Relaxed structures: C12H4N4S3

Hydrostatic pressure was applied to C12H4N4S3. The atoms and the lattice relaxed at each pressure.

C12H4N4S3 (Pna21), relaxed in r2SCAN+D3(BJ) (our DFT code) (doubtful: two programs disagree under rVV10):
{"group": "Pna2_1", "cell": {"a": 7.169, "b": 18.864, "c": 8.303}, "sites": [["C", "4a", 0.0105, 0.2454, 0.6079], ["C", "4a", 0.0185, 0.172, 0.5852], ["C", "4a", 0.0529, 0.7362, 0.2645], ["C", "4a", 0.0627, 0.2927, 0.4806], ["C", "4a", 0.0789, 0.1432, 0.4368], ["C", "4a", 0.0935, 0.7939, 0.3561], ["C", "4a", 0.1002, 0.4023, 0.3807], ["C", "4a", 0.126, 0.2628, 0.3275], ["C", "4a", 0.134, 0.1873, 0.31], ["C", "4a", 0.1598, 0.373, 0.2287], ["C", "4a", 0.1802, 0.0767, 0.1948], ["C", "4a", 0.1924, 0.1481, 0.1724], ["H", "4a", 0.0665, 0.682, 0.3052], ["H", "4a", 0.1485, 0.7959, 0.4772], ["H", "4a", 0.217, 0.035, 0.1115], ["H", "4a", 0.2402, 0.1725, 0.0623], ["N", "4a", 0.0512, 0.3621, 0.5058], ["N", "4a", 0.0965, 0.4737, 0.3811], ["N", "4a", 0.1735, 0.3033, 0.2032], ["N", "4a", 0.1977, 0.4224, 0.1166], ["S", "4a", 0.0538, 0.8723, 0.2549], ["S", "4a", 0.0974, 0.0554, 0.3838], ["S", "4a", 0.1584, 0.4974, 0.2026]]}

C12H4N4S3 (Pna21), relaxed in rVV10 (Quantum ESPRESSO) (doubtful: two programs disagree under rVV10):
{"group": "Pna2_1", "cell": {"a": 7.112, "b": 18.757, "c": 8.268}, "sites": [["C", "4a", 0.0109, 0.2456, 0.6099], ["C", "4a", 0.0183, 0.1713, 0.5866], ["C", "4a", 0.0533, 0.7356, 0.2681], ["C", "4a", 0.0644, 0.2934, 0.4818], ["C", "4a", 0.0791, 0.1422, 0.4366], ["C", "4a", 0.0957, 0.7939, 0.3609], ["C", "4a", 0.1022, 0.4048, 0.3807], ["C", "4a", 0.1275, 0.2632, 0.3267], ["C", "4a", 0.1356, 0.1868, 0.3087], ["C", "4a", 0.1622, 0.3751, 0.2268], ["C", "4a", 0.1825, 0.0751, 0.1913], ["C", "4a", 0.195, 0.1473, 0.1696], ["H", "4a", 0.0665, 0.6806, 0.3092], ["H", "4a", 0.1529, 0.7957, 0.4834], ["H", "4a", 0.221, 0.033, 0.1064], ["H", "4a", 0.2439, 0.1723, 0.0581], ["N", "4a", 0.0527, 0.3639, 0.5074], ["N", "4a", 0.0988, 0.4772, 0.3821], ["N", "4a", 0.1761, 0.3044, 0.201], ["N", "4a", 0.2012, 0.4248, 0.1129], ["S", "4a", 0.0561, 0.8737, 0.2586], ["S", "4a", 0.0976, 0.053, 0.3825], ["S", "4a", 0.1613, 0.5017, 0.1999]]}

C12H4N4S3 (Pna21), at 1.5 GPa, relaxed in r2SCAN+D3(BJ) (our DFT code) (doubtful: two programs disagree under rVV10):
{"group": "Pna2_1", "cell": {"a": 6.823, "b": 18.433, "c": 8.192}, "sites": [["C", "4a", 0.0157, 0.246, 0.6121], ["C", "4a", 0.0215, 0.1709, 0.5897], ["C", "4a", 0.0454, 0.7343, 0.2717], ["C", "4a", 0.0665, 0.2939, 0.4818], ["C", "4a", 0.0789, 0.141, 0.4381], ["C", "4a", 0.088, 0.793, 0.3656], ["C", "4a", 0.1009, 0.4056, 0.378], ["C", "4a", 0.1266, 0.2629, 0.3256], ["C", "4a", 0.1343, 0.1858, 0.3085], ["C", "4a", 0.1582, 0.3752, 0.2232], ["C", "4a", 0.1765, 0.0726, 0.1912], ["C", "4a", 0.1915, 0.1455, 0.1683], ["H", "4a", 0.0564, 0.6787, 0.3125], ["H", "4a", 0.1442, 0.7945, 0.4887], ["H", "4a", 0.2127, 0.0299, 0.1061], ["H", "4a", 0.2405, 0.1702, 0.0561], ["N", "4a", 0.0542, 0.3649, 0.5064], ["N", "4a", 0.0969, 0.4786, 0.3772], ["N", "4a", 0.1716, 0.3039, 0.198], ["N", "4a", 0.195, 0.4252, 0.1084], ["S", "4a", 0.0524, 0.8735, 0.2632], ["S", "4a", 0.094, 0.0512, 0.3839], ["S", "4a", 0.1557, 0.5022, 0.1949]]}

C12H4N4S3 (Pna21), at 1.5 GPa, relaxed in rVV10 (our DFT code) (doubtful: two programs disagree under rVV10):
{"group": "Pna2_1", "cell": {"a": 6.86, "b": 18.458, "c": 8.196}, "sites": [["C", "4a", 0.0144, 0.2459, 0.613], ["C", "4a", 0.0202, 0.1704, 0.5898], ["C", "4a", 0.0474, 0.7345, 0.2732], ["C", "4a", 0.0659, 0.2941, 0.4825], ["C", "4a", 0.0783, 0.1406, 0.4376], ["C", "4a", 0.0912, 0.7933, 0.3674], ["C", "4a", 0.1019, 0.4068, 0.379], ["C", "4a", 0.1258, 0.2631, 0.3252], ["C", "4a", 0.1338, 0.1857, 0.3075], ["C", "4a", 0.1585, 0.3763, 0.2229], ["C", "4a", 0.1783, 0.0722, 0.1887], ["C", "4a", 0.192, 0.1455, 0.1665], ["H", "4a", 0.0582, 0.6786, 0.3144], ["H", "4a", 0.1491, 0.7948, 0.4908], ["H", "4a", 0.2165, 0.0296, 0.103], ["H", "4a", 0.2409, 0.1706, 0.0539], ["N", "4a", 0.0547, 0.3656, 0.5082], ["N", "4a", 0.099, 0.4802, 0.3796], ["N", "4a", 0.1712, 0.3046, 0.1969], ["N", "4a", 0.1963, 0.4265, 0.1072], ["S", "4a", 0.0552, 0.8746, 0.2644], ["S", "4a", 0.0947, 0.0501, 0.3828], ["S", "4a", 0.1583, 0.5047, 0.1949]]}

C12H4N4S3 (Pna21), at 3 GPa, relaxed in r2SCAN+D3(BJ) (our DFT code):
{"group": "Pna2_1", "cell": {"a": 6.608, "b": 18.181, "c": 8.13}, "sites": [["C", "4a", 0.027, 0.2466, 0.6153], ["C", "4a", 0.0296, 0.1703, 0.5932], ["C", "4a", 0.0319, 0.7326, 0.2763], ["C", "4a", 0.0756, 0.2946, 0.4825], ["C", "4a", 0.0769, 0.7916, 0.3718], ["C", "4a", 0.0832, 0.1397, 0.4396], ["C", "4a", 0.1048, 0.4074, 0.3755], ["C", "4a", 0.1326, 0.2628, 0.3247], ["C", "4a", 0.1396, 0.1847, 0.3082], ["C", "4a", 0.16, 0.3761, 0.2192], ["C", "4a", 0.1747, 0.0699, 0.1892], ["C", "4a", 0.1943, 0.1437, 0.1663], ["H", "4a", 0.0398, 0.6762, 0.3171], ["H", "4a", 0.1336, 0.7926, 0.4962], ["H", "4a", 0.2083, 0.0266, 0.1029], ["H", "4a", 0.2452, 0.1684, 0.0531], ["N", "4a", 0.0621, 0.3666, 0.5066], ["N", "4a", 0.0986, 0.4813, 0.3731], ["N", "4a", 0.1744, 0.3039, 0.1947], ["N", "4a", 0.1938, 0.4264, 0.102], ["S", "4a", 0.0459, 0.8737, 0.2693], ["S", "4a", 0.0924, 0.0489, 0.3842], ["S", "4a", 0.1535, 0.5046, 0.1881]]}

C12H4N4S3 (Pna21), at 3 GPa, relaxed in rVV10 (our DFT code):
{"group": "Pna2_1", "cell": {"a": 6.648, "b": 18.22, "c": 8.15}, "sites": [["C", "4a", 0.0259, 0.2466, 0.6157], ["C", "4a", 0.0285, 0.1701, 0.5934], ["C", "4a", 0.0331, 0.7325, 0.2772], ["C", "4a", 0.0748, 0.2947, 0.483], ["C", "4a", 0.0788, 0.7914, 0.3733], ["C", "4a", 0.0825, 0.1394, 0.4396], ["C", "4a", 0.1051, 0.4083, 0.3758], ["C", "4a", 0.1323, 0.2628, 0.3248], ["C", "4a", 0.1393, 0.1845, 0.3078], ["C", "4a", 0.1602, 0.3769, 0.2187], ["C", "4a", 0.1757, 0.0694, 0.1877], ["C", "4a", 0.1948, 0.1434, 0.1655], ["H", "4a", 0.0408, 0.6757, 0.3178], ["H", "4a", 0.1363, 0.7922, 0.4979], ["H", "4a", 0.2102, 0.026, 0.1009], ["H", "4a", 0.2458, 0.1683, 0.0519], ["N", "4a", 0.0622, 0.3672, 0.5075], ["N", "4a", 0.0992, 0.4825, 0.3745], ["N", "4a", 0.1743, 0.3042, 0.194], ["N", "4a", 0.1953, 0.4271, 0.1008], ["S", "4a", 0.0482, 0.8743, 0.2705], ["S", "4a", 0.0922, 0.0478, 0.3837], ["S", "4a", 0.1549, 0.5067, 0.1875]]}

C12H4N4S3 (Pna21), at 4.5 GPa, relaxed in r2SCAN+D3(BJ) (our DFT code):
{"group": "Pna2_1", "cell": {"a": 6.456, "b": 18.001, "c": 8.081}, "sites": [["C", "4a", 0.0237, 0.7317, 0.2795], ["C", "4a", 0.0338, 0.2468, 0.6173], ["C", "4a", 0.035, 0.1699, 0.5955], ["C", "4a", 0.0703, 0.791, 0.3758], ["C", "4a", 0.0805, 0.2949, 0.483], ["C", "4a", 0.0864, 0.1387, 0.4407], ["C", "4a", 0.1066, 0.4085, 0.374], ["C", "4a", 0.1362, 0.2626, 0.3244], ["C", "4a", 0.1432, 0.1839, 0.3079], ["C", "4a", 0.1605, 0.3767, 0.2165], ["C", "4a", 0.1741, 0.068, 0.1877], ["C", "4a", 0.1968, 0.1424, 0.1649], ["H", "4a", 0.0298, 0.6746, 0.3201], ["H", "4a", 0.1277, 0.7916, 0.501], ["H", "4a", 0.2065, 0.0242, 0.1004], ["H", "4a", 0.2493, 0.1672, 0.0511], ["N", "4a", 0.0669, 0.3676, 0.5069], ["N", "4a", 0.0995, 0.483, 0.3709], ["N", "4a", 0.1749, 0.3038, 0.1924], ["N", "4a", 0.1929, 0.4271, 0.0981], ["S", "4a", 0.0424, 0.874, 0.2729], ["S", "4a", 0.0924, 0.0471, 0.3844], ["S", "4a", 0.1522, 0.5063, 0.1841]]}

C12H4N4S3 (Pna21), at 4.5 GPa, relaxed in rVV10 (our DFT code):
{"group": "Pna2_1", "cell": {"a": 6.496, "b": 18.056, "c": 8.103}, "sites": [["C", "4a", 0.0258, 0.7314, 0.28], ["C", "4a", 0.0315, 0.2468, 0.6176], ["C", "4a", 0.0324, 0.1697, 0.5956], ["C", "4a", 0.073, 0.7906, 0.3772], ["C", "4a", 0.079, 0.295, 0.4833], ["C", "4a", 0.0842, 0.1386, 0.4404], ["C", "4a", 0.1062, 0.4094, 0.3744], ["C", "4a", 0.1342, 0.2626, 0.324], ["C", "4a", 0.1413, 0.1838, 0.3074], ["C", "4a", 0.1597, 0.3775, 0.2162], ["C", "4a", 0.1746, 0.0677, 0.1864], ["C", "4a", 0.1961, 0.1423, 0.164], ["H", "4a", 0.0317, 0.674, 0.3205], ["H", "4a", 0.131, 0.7909, 0.5027], ["H", "4a", 0.2082, 0.0239, 0.0988], ["H", "4a", 0.2488, 0.1672, 0.0498], ["N", "4a", 0.0658, 0.3681, 0.5076], ["N", "4a", 0.0996, 0.4842, 0.3723], ["N", "4a", 0.1739, 0.3042, 0.1919], ["N", "4a", 0.1937, 0.4277, 0.097], ["S", "4a", 0.0455, 0.8744, 0.2745], ["S", "4a", 0.0911, 0.0463, 0.3838], ["S", "4a", 0.1532, 0.5082, 0.1839]]}
